Relaxed structures: LiCaBi

Films of LiCaBi with (100) faces were cut to different thicknesses. Each has the bulk's composition, and bare surfaces. The in-plane lattice was held at the bulk's, and all atoms relaxed.

LiCaBi (Pnma), relaxed in HSE06:
{"group": "Pnma", "cell": {"a": 7.791, "b": 4.716, "c": 8.485}, "sites": [["Bi", "4c", 0.2311, 0.75, 0.1005], ["Ca", "4c", 0.0107, 0.25, 0.2983], ["Li", "4c", 0.151, 0.25, 0.9283]]}

LiCaBi (Pnma), relaxed in r2SCAN:
{"group": "Pnma", "cell": {"a": 7.791, "b": 4.71, "c": 8.509}, "sites": [["Bi", "4c", 0.2327, 0.75, 0.1012], ["Ca", "4c", 0.012, 0.25, 0.2987], ["Li", "4c", 0.1498, 0.25, 0.9289]]}

LiCaBi (Pnma), relaxed in r2SCAN+D3(BJ)-ATM:
{"group": "Pnma", "cell": {"a": 7.732, "b": 4.693, "c": 8.409}, "sites": [["Bi", "4c", 0.2318, 0.75, 0.0992], ["Ca", "4c", 0.0099, 0.25, 0.2967], ["Li", "4c", 0.1518, 0.25, 0.9275]]}

The (100) surface of LiCaBi (Pnma), 3.8 Å film, relaxed in HSE06:
6
Lattice="4.7154 0 0 0 8.4849 0 0 0 16.5601" pbc="T T F"
Ca 1.179 3.691 6.952
Li 3.537 7.722 7.742
Bi 3.537 2.058 8.044
Bi 1.179 6.427 8.516
Li 1.179 0.763 8.818
Ca 3.537 4.794 9.608

The (100) surface of LiCaBi (Pnma), 3.8 Å film, relaxed in PBEsol:
6
Lattice="4.6871 0 0 0 8.3986 0 0 0 16.5601" pbc="T T F"
Ca 1.172 3.676 6.951
Li 3.515 7.628 7.714
Bi 3.515 2.043 8.01
Bi 1.172 6.356 8.55
Li 1.172 0.771 8.846
Ca 3.515 4.722 9.609

The (100) surface of LiCaBi (Pnma), 3.8 Å film, relaxed in r2SCAN:
6
Lattice="4.7098 0 0 0 8.5103 0 0 0 16.5601" pbc="T T F"
Ca 1.177 3.692 6.957
Li 3.532 7.754 7.716
Bi 3.532 2.074 8.06
Bi 1.177 6.437 8.5
Li 1.177 0.757 8.844
Ca 3.532 4.819 9.604

The (100) surface of LiCaBi (Pnma), 3.8 Å film, relaxed in r2SCAN+D3(BJ)-ATM:
6
Lattice="4.6931 0 0 0 8.409 0 0 0 16.5601" pbc="T T F"
Ca 1.173 3.681 6.936
Li 3.52 7.64 7.723
Bi 3.52 2.042 8.006
Bi 1.173 6.367 8.555
Li 1.173 0.769 8.837
Ca 3.52 4.728 9.624

The (100) surface of LiCaBi (Pnma), 7.7 Å film, relaxed in HSE06:
12
Lattice="4.7154 0 0 0 8.4849 0 0 0 20.4078" pbc="T T F"
Li 3.537 0.326 5.459
Bi 1.179 8.108 6.519
Ca 3.537 6.61 7.991
Ca 1.179 1.986 8.523
Bi 1.179 4.921 9.842
Li 1.179 7.746 9.785
Bi 3.537 0.678 10.566
Li 3.537 3.503 10.623
Ca 3.537 6.229 11.884
Ca 1.179 2.367 12.416
Bi 3.537 3.866 13.889
Li 1.179 4.569 14.949

The (100) surface of LiCaBi (Pnma), 7.7 Å film, relaxed in PBEsol:
12
Lattice="4.6871 0 0 0 8.3986 0 0 0 20.4078" pbc="T T F"
Li 3.515 0.355 5.55
Bi 1.172 7.994 6.6
Ca 3.515 6.502 8.036
Ca 1.172 1.991 8.53
Li 1.172 7.675 9.774
Bi 1.172 4.878 9.875
Bi 3.515 0.679 10.533
Li 3.515 3.476 10.633
Ca 3.515 6.19 11.878
Ca 1.172 2.302 12.372
Bi 3.515 3.795 13.808
Li 1.172 4.554 14.858

The (100) surface of LiCaBi (Pnma), 7.7 Å film, relaxed in r2SCAN:
12
Lattice="4.7098 0 0 0 8.5103 0 0 0 20.4078" pbc="T T F"
Li 3.532 0.338 5.447
Bi 1.177 8.139 6.532
Ca 3.532 6.627 7.984
Ca 1.177 1.984 8.537
Bi 1.177 4.934 9.839
Li 1.177 7.764 9.795
Bi 3.532 0.678 10.569
Li 3.532 3.509 10.613
Ca 3.532 6.24 11.871
Ca 1.177 2.372 12.424
Bi 3.532 3.883 13.876
Li 1.177 4.593 14.961

The (100) surface of LiCaBi (Pnma), 7.7 Å film, relaxed in r2SCAN+D3(BJ)-ATM:
12
Lattice="4.6931 0 0 0 8.409 0 0 0 20.4078" pbc="T T F"
Li 3.52 0.339 5.46
Bi 1.173 8.027 6.537
Ca 3.52 6.533 8.002
Ca 1.173 1.976 8.523
Li 1.173 7.678 9.794
Bi 1.173 4.878 9.859
Bi 3.52 0.674 10.549
Li 3.52 3.473 10.613
Ca 3.52 6.181 11.885
Ca 1.173 2.328 12.406
Bi 3.52 3.822 13.871
Li 1.173 4.544 14.948

The (100) surface of LiCaBi (Pnma), 11.5 Å film, relaxed in HSE06:
18
Lattice="4.7154 0 0 0 8.4849 0 0 0 24.2555" pbc="T T F"
Li 3.537 0.122 5.391
Bi 1.179 8.042 6.524
Ca 3.537 6.603 8.056
Ca 1.179 2.116 8.366
Li 1.179 7.839 9.703
Bi 1.179 4.995 10.057
Bi 3.537 0.854 10.231
Li 3.537 3.627 10.708
Ca 3.537 6.61 11.978
Ca 1.179 1.875 12.278
Li 1.179 4.858 13.547
Bi 1.179 7.63 14.025
Bi 3.537 3.49 14.198
Li 3.537 0.645 14.553
Ca 3.537 6.369 15.89
Ca 1.179 1.882 16.199
Bi 3.537 0.443 17.732
Li 1.179 8.363 18.864

The (100) surface of LiCaBi (Pnma), 11.5 Å film, relaxed in r2SCAN:
18
Lattice="4.7098 0 0 0 8.5103 0 0 0 24.2555" pbc="T T F"
Li 3.532 0.142 5.372
Bi 1.177 8.08 6.527
Ca 3.532 6.633 8.047
Ca 1.177 2.12 8.375
Li 1.177 7.864 9.706
Bi 1.177 5.018 10.048
Bi 3.532 0.858 10.237
Li 3.532 3.642 10.697
Ca 3.532 6.63 11.971
Ca 1.177 1.88 12.284
Li 1.177 4.869 13.558
Bi 1.177 7.653 14.019
Bi 3.532 3.492 14.208
Li 3.532 0.646 14.55
Ca 3.532 6.391 15.881
Ca 1.177 1.877 16.209
Bi 3.532 0.431 17.728
Li 1.177 8.369 18.884

The (100) surface of LiCaBi (Pnma), 11.5 Å film, relaxed in r2SCAN+D3(BJ)-ATM:
18
Lattice="4.6931 0 0 0 8.409 0 0 0 24.2555" pbc="T T F"
Li 3.52 0.112 5.408
Bi 1.173 7.94 6.56
Ca 3.52 6.515 8.091
Ca 1.173 2.088 8.382
Li 1.173 7.755 9.734
Bi 1.173 4.937 10.087
Bi 3.52 0.833 10.241
Li 3.52 3.585 10.729
Ca 3.52 6.541 11.99
Ca 1.173 1.868 12.265
Li 1.173 4.824 13.527
Bi 1.173 7.576 14.014
Bi 3.52 3.472 14.169
Li 3.52 0.654 14.521
Ca 3.52 6.321 15.874
Ca 1.173 1.894 16.165
Bi 3.52 0.469 17.696
Li 1.173 8.297 18.847

The (100) surface of LiCaBi (Pnma), 15.4 Å film, relaxed in HSE06:
24
Lattice="4.7154 0 0 0 8.4849 0 0 0 28.1032" pbc="T T F"
Li 3.537 0.106 5.362
Bi 1.179 8.05 6.502
Ca 3.537 6.597 8.04
Ca 1.179 2.139 8.35
Li 1.179 7.839 9.603
Bi 1.179 5.028 10.082
Bi 3.537 0.843 10.16
Li 3.537 3.63 10.807
Ca 3.537 6.701 12.005
Ca 1.179 1.742 12.246
Li 1.179 4.839 13.294
Bi 3.537 3.397 13.921
Bi 1.179 7.639 14.182
Li 3.537 0.597 14.809
Ca 3.537 5.985 15.857
Ca 1.179 2.459 16.098
Li 1.179 7.872 17.297
Bi 1.179 5.085 17.944
Bi 3.537 0.785 18.021
Li 3.537 3.596 18.5
Ca 3.537 6.381 19.753
Ca 1.179 2.354 20.063
Bi 3.537 3.808 21.601
Li 1.179 4.348 22.741

The (100) surface of LiCaBi (Pnma), 15.4 Å film, relaxed in PBEsol:
24
Lattice="4.6871 0 0 0 8.3986 0 0 0 28.1032" pbc="T T F"
Li 3.515 0.136 5.51
Bi 1.172 7.93 6.641
Ca 3.515 6.479 8.141
Ca 1.172 2.131 8.413
Li 1.172 7.758 9.683
Bi 3.515 0.837 10.201
Bi 1.172 4.972 10.153
Li 3.515 3.592 10.861
Ca 3.515 6.638 12.046
Ca 1.172 1.742 12.26
Li 1.172 4.803 13.309
Bi 3.515 3.373 13.928
Bi 1.172 7.572 14.176
Li 3.515 0.603 14.794
Ca 3.515 5.942 15.843
Ca 1.172 2.439 16.058
Li 1.172 7.791 17.242
Bi 1.172 5.036 17.902
Bi 3.515 0.773 17.95
Li 3.515 3.559 18.42
Ca 3.515 6.331 19.69
Ca 1.172 2.28 19.962
Bi 3.515 3.73 21.463
Li 1.172 4.336 22.593

The (100) surface of LiCaBi (Pnma), 15.4 Å film, relaxed in r2SCAN:
24
Lattice="4.7098 0 0 0 8.5103 0 0 0 28.1032" pbc="T T F"
Li 3.532 0.099 5.343
Bi 1.177 8.078 6.51
Ca 3.532 6.617 8.039
Ca 1.177 2.142 8.358
Li 1.177 7.864 9.606
Bi 1.177 5.052 10.076
Bi 3.532 0.847 10.165
Li 3.532 3.646 10.805
Ca 3.532 6.728 11.999
Ca 1.177 1.743 12.256
Li 1.177 4.847 13.279
Bi 3.532 3.399 13.933
Bi 1.177 7.654 14.17
Li 3.532 0.592 14.824
Ca 3.532 5.998 15.847
Ca 1.177 2.472 16.104
Li 1.177 7.901 17.298
Bi 1.177 5.102 17.938
Bi 3.532 0.796 18.027
Li 3.532 3.609 18.497
Ca 3.532 6.398 19.746
Ca 1.177 2.362 20.064
Bi 3.532 3.823 21.593
Li 1.177 4.354 22.761

The (100) surface of LiCaBi (Pnma), 15.4 Å film, relaxed in r2SCAN+D3(BJ)-ATM:
24
Lattice="4.6931 0 0 0 8.409 0 0 0 28.1032" pbc="T T F"
Li 3.52 0.107 5.393
Bi 1.173 7.955 6.552
Ca 3.52 6.516 8.086
Ca 1.173 2.119 8.378
Li 1.173 7.762 9.65
Bi 1.173 4.975 10.119
Bi 3.52 0.831 10.188
Li 3.52 3.596 10.827
Ca 3.52 6.633 12.03
Ca 1.173 1.757 12.248
Li 1.173 4.814 13.317
Bi 3.52 3.388 13.93
Bi 1.173 7.593 14.173
Li 3.52 0.61 14.786
Ca 3.52 5.961 15.855
Ca 1.173 2.429 16.073
Li 1.173 7.801 17.276
Bi 1.173 5.036 17.915
Bi 3.52 0.771 17.984
Li 3.52 3.558 18.454
Ca 3.52 6.324 19.725
Ca 1.173 2.311 20.017
Bi 3.52 3.751 21.551
Li 1.173 4.311 22.71
